Relaxed structures: Mo2S3Te

Biaxial strain was applied to Mo2S3Te in the (0001) plane. Positive strain is tensile. The atoms and the rest of the lattice relaxed, so that the only stress is the imposed one.

Mo2S3Te (P3m1), -1.5% biaxial strain in the (0001) plane, relaxed in r2SCAN+D3(BJ) (VASP):
{"group": "P3m1", "cell": {"a": 3.206, "c": 12.83}, "sites": [["Mo", "1a", 0, 0, 0.7425], ["Mo", "1c", "2/3", "1/3", 0.2691], ["S", "1a", 0, 0, 0.3869], ["S", "1c", "2/3", "1/3", 0.6222], ["S", "1c", "2/3", "1/3", 0.8626], ["Te", "1a", 0, 0, 0.1167]]}

Mo2S3Te (P3m1), -1.5% biaxial strain in the (0001) plane, relaxed in PBE+D3(BJ) (VASP):
{"group": "P3m1", "cell": {"a": 3.182, "c": 12.525}, "sites": [["Mo", "1a", 0, 0, 0.7437], ["Mo", "1c", "2/3", "1/3", 0.2685], ["S", "1a", 0, 0, 0.3901], ["S", "1c", "2/3", "1/3", 0.6194], ["S", "1c", "2/3", "1/3", 0.8677], ["Te", "1a", 0, 0, 0.1106]]}

Mo2S3Te (P3m1), -3% biaxial strain in the (0001) plane, relaxed in r2SCAN+D3(BJ) (VASP):
{"group": "P3m1", "cell": {"a": 3.157, "c": 12.91}, "sites": [["Mo", "1a", 0, 0, 0.7426], ["Mo", "1c", "2/3", "1/3", 0.2691], ["S", "1a", 0, 0, 0.3876], ["S", "1c", "2/3", "1/3", 0.6218], ["S", "1c", "2/3", "1/3", 0.8631], ["Te", "1a", 0, 0, 0.1158]]}

Mo2S3Te (P3m1), -3% biaxial strain in the (0001) plane, relaxed in PBE+D3(BJ) (VASP):
{"group": "P3m1", "cell": {"a": 3.134, "c": 12.596}, "sites": [["Mo", "1a", 0, 0, 0.7438], ["Mo", "1c", "2/3", "1/3", 0.2685], ["S", "1a", 0, 0, 0.3908], ["S", "1c", "2/3", "1/3", 0.6189], ["S", "1c", "2/3", "1/3", 0.8684], ["Te", "1a", 0, 0, 0.1096]]}

Mo2S3Te (P3m1), -4.5% biaxial strain in the (0001) plane, relaxed in r2SCAN+D3(BJ) (VASP):
{"group": "P3m1", "cell": {"a": 3.108, "c": 12.994}, "sites": [["Mo", "1a", 0, 0, 0.7427], ["Mo", "1c", "2/3", "1/3", 0.2691], ["S", "1a", 0, 0, 0.3882], ["S", "1c", "2/3", "1/3", 0.6214], ["S", "1c", "2/3", "1/3", 0.8637], ["Te", "1a", 0, 0, 0.115]]}

Mo2S3Te (P3m1), -4.5% biaxial strain in the (0001) plane, relaxed in PBE+D3(BJ) (VASP):
{"group": "P3m1", "cell": {"a": 3.085, "c": 12.672}, "sites": [["Mo", "1a", 0, 0, 0.7439], ["Mo", "1c", "2/3", "1/3", 0.2685], ["S", "1a", 0, 0, 0.3915], ["S", "1c", "2/3", "1/3", 0.6184], ["S", "1c", "2/3", "1/3", 0.869], ["Te", "1a", 0, 0, 0.1087]]}

Mo2S3Te (P3m1), -4.5% biaxial strain in the (0001) plane, other dimensions held, relaxed in r2SCAN+D3(BJ) (VASP):
{"group": "P3m1", "cell": {"a": 3.108, "c": 12.75}, "sites": [["Mo", "1a", 0, 0, 0.7428], ["Mo", "1c", "2/3", "1/3", 0.2691], ["S", "1a", 0, 0, 0.3902], ["S", "1c", "2/3", "1/3", 0.6194], ["S", "1c", "2/3", "1/3", 0.8659], ["Te", "1a", 0, 0, 0.1125]]}

Mo2S3Te (P3m1), -4.5% biaxial strain in the (0001) plane, other dimensions held, relaxed in PBE+D3(BJ) (VASP):
{"group": "P3m1", "cell": {"a": 3.085, "c": 12.456}, "sites": [["Mo", "1a", 0, 0, 0.7436], ["Mo", "1c", "2/3", "1/3", 0.2689], ["S", "1a", 0, 0, 0.3937], ["S", "1c", "2/3", "1/3", 0.6162], ["S", "1c", "2/3", "1/3", 0.8707], ["Te", "1a", 0, 0, 0.1068]]}
